Crystal record: Cs4RbAuO2S (P4/mmm)

This crystal was modelled from Cs4RbCuO2Se (P4/mmm) by replacing Cu by Au, then replacing Se by S.

How was it computed?
We optimised the atoms and lattice with plane-wave r2SCAN in VASP, keeping the symmetry. For comparison we relaxed it with the hybrid HSE06 (VASP) and PBEsol (VASP).

Computing times, on virtual CPUs of a shared AMD EPYC server
Method | k-points | One run
r2SCAN (VASP) | 5×5×3 | 3.2 min on 2 CPUs
PBEsol (VASP) | 5×5×3 | 2.8 min on 1 CPU
rSCAN (VASP) | 5×5×3 | 3.4 min on 2 CPUs
TASK (VASP) | 5×5×3 | 3.4 min on 2 CPUs
RS-DDH (VASP) | 3×3×2 | 4.2 min on 6 CPUs
HSE06 (VASP) | 3×3×2 | 3.1 min on 16 CPUs
One run is the wall time to compute the 9-atom cell from scratch, at fixed geometry with those k-points, plus any analysis of its bands, orbitals and charges, which differs between methods. One run of RS-DDH (VASP) leaves out the run for its permittivity. Semilocal runs correct the energies, forces and stresses of HSE06 (VASP) for a coarse k-mesh, and a single run's time leaves them out.

The formation energy's elemental references include the S8 molecule. The HSE06 k-mesh is coarse, which can put its gap about 0.05 eV off.

Where are the atoms?
data_Cs4RbAuO2S
_symmetry_space_group_name_H-M 'P4/mmm'
_symmetry_Int_Tables_number 123
_cell_length_a 5.876
_cell_length_b 5.876
_cell_length_c 9.361
_cell_angle_alpha 90
_cell_angle_beta 90
_cell_angle_gamma 90
loop_
_atom_site_label
_atom_site_fract_x
_atom_site_fract_y
_atom_site_fract_z
O1 0 0 0.2856
Au1 0 0 0.5
S1 0.5 0.5 0
Rb1 0 0 0
Cs1 0 0.5 0.2498

What is known of its stability?
At 0 K, PBEsol finds a vibration that is very soft or unstable, though local-orbital AM05 in the program SIESTA finds no imaginary vibration at the zone centre.

What does the calculation predict?
Property | Method and value
Band gap (eV) | r2SCAN gives 1.46, HSE06 gives 2.34, PBEsol gives 1.28
Formation energy (eV/atom) | r2SCAN gives −1.154, HSE06 gives −0.993, PBEsol gives −1.033
Volume per atom (Å³) | r2SCAN gives 35.91, HSE06 gives 36.13, PBEsol gives 34.66
Bulk modulus (GPa) | r2SCAN gives 23, PBEsol gives 23

In r2SCAN the gap is indirect; the valence edge is mainly O p and Au d. The hybrid RS-DDH in the program VASP disagrees on the band gap, giving 3.30 eV. TASK in the program VASP disagrees on the band gap, giving 2.98 eV.